Ti4InPb (C2/m)

This crystal was modelled from Ti2Ga (Cmcm) by replacing Ga by Pb, then making a 2 + 2 superlattice of Pb and In (001) planes (on the ordered crystal's own axes).

How was it computed?
The geometry is from r2SCAN (VASP, 450 eV cutoff) under symmetry constraints. Single-point runs followed with TM (VASP). Values from PBEsol (GPAW) and the machine-learned potential PET-OMat-S follow a separate relaxation.

Computing times, on virtual CPUs of a shared Intel Xeon server
Method | k-points | One run
r2SCAN (VASP) | 9×9×4 | not given
PBEsol (GPAW) | 9×9×4 | 9.2 min on 8 CPUs
TM (VASP) | 9×9×4 | not given
PET-OMat-S | n/a | under 1 s on 1 CPU
One run is the wall time to compute the 12-atom cell from scratch, at fixed geometry with those k-points, plus any analysis of its bands, orbitals and charges, which differs between methods.

TM is Tao and Mo's meta-GGA, which comes from an expansion of the density matrix. The density of states is a broadened average over interpolated bands, and can be 20% or more from the value at the Fermi level itself.

Where are the atoms?
Monoclinic, C2/m (No. 12), with a = 13.546 Å, b = 3.840 Å, c = 8.675 Å, β = 90.2°
Ti 4i (0.0876, 0, 0.620), 4i (0.0816, 0, 0.127), 4i (0.2479, 0, 0.378), 4i (0.7439, 0, 0.127)
In 4i (0.5905, 0, 0.377)
Pb 4i (0.4044, 0, 0.129)

What is known of its stability?
At 0 K, PET-OMat-S finds no imaginary vibration in a supercell of 24 atoms.

What does the calculation predict?
Formation energy (eV/atom): r2SCAN gives −0.161, PBEsol gives −0.160, PET-OMat-S gives −0.095
Volume per atom (Å³): r2SCAN gives 18.80, PBEsol gives 18.18, PET-OMat-S gives 19.02
Bulk modulus (GPa): PET-OMat-S gives 98
Density of states within 0.4 eV of E_F (states/eV per atom): r2SCAN gives 0.98, PBEsol gives 1.09, TM gives 1.07

It has no band gap in r2SCAN, and the states at the Fermi level are mainly Ti d.